Relaxed structures: TiPtAu

One point defect at a time was put into TiPtAu: Pt vacancy; Ti-on-Au antisite. The perfect cell has 27 atoms. Its lattice was held, and the atoms relaxed.

A neutral Pt vacancy in TiPtAu (I4mm), 27-atom cell, relaxed in r2SCAN:
{"group": "I4mm", "cell": {"a": 10.076, "c": 8.584}, "sites": [["Au", "2a", 0, 0, 0.684], ["Au", "8c", 0.1577, 0.1577, 0.1585], ["Au", "8d", 0, 0.3404, 0.6541], ["Pt", "8c", 0.1658, 0.1658, 0.4834], ["Pt", "8d", 0, 0.3228, 0.9729], ["Ti", "2a", 0, 0, 0.348], ["Ti", "8c", 0.169, 0.169, 0.8299], ["Ti", "8d", 0, 0.3319, 0.3308]]}

A neutral Pt vacancy in TiPtAu (I4mm), 27-atom cell, relaxed in PBEsol:
{"group": "I4mm", "cell": {"a": 10.016, "c": 8.511}, "sites": [["Au", "2a", 0, 0, 0.681], ["Au", "8c", 0.1573, 0.1573, 0.1582], ["Au", "8d", 0, 0.3395, 0.6546], ["Pt", "8c", 0.1667, 0.1667, 0.484], ["Pt", "8d", 0, 0.3244, 0.9742], ["Ti", "2a", 0, 0, 0.3477], ["Ti", "8c", 0.1688, 0.1688, 0.8292], ["Ti", "8d", 0, 0.332, 0.3301]]}

A neutral Ti-on-Au antisite in TiPtAu (I4mm), 27-atom cell, relaxed in r2SCAN:
{"group": "I4mm", "cell": {"a": 10.076, "c": 8.584}, "sites": [["Au", "8c", 0.1729, 0.1729, 0.8239], ["Au", "8d", 0, 0.3241, 0.3297], ["Pt", "2a", 0, 0, 0.6422], ["Pt", "8c", 0.1532, 0.1532, 0.1422], ["Pt", "8d", 0, 0.3388, 0.6505], ["Ti", "2a", 0, 0, 0.3159], ["Ti", "2a", 0, 0, 0.9659], ["Ti", "8c", 0.1664, 0.1664, 0.5069], ["Ti", "8d", 0, 0.3358, 0.9982]]}

A neutral Ti-on-Au antisite in TiPtAu (I4mm), 27-atom cell, relaxed in PBEsol:
{"group": "I4mm", "cell": {"a": 10.016, "c": 8.511}, "sites": [["Au", "8c", 0.1727, 0.1727, 0.8238], ["Au", "8d", 0, 0.325, 0.3292], ["Pt", "2a", 0, 0, 0.6426], ["Pt", "8c", 0.1535, 0.1535, 0.1436], ["Pt", "8d", 0, 0.3386, 0.651], ["Ti", "2a", 0, 0, 0.3173], ["Ti", "2a", 0, 0, 0.9661], ["Ti", "8c", 0.1665, 0.1665, 0.5058], ["Ti", "8d", 0, 0.3357, 0.9974]]}
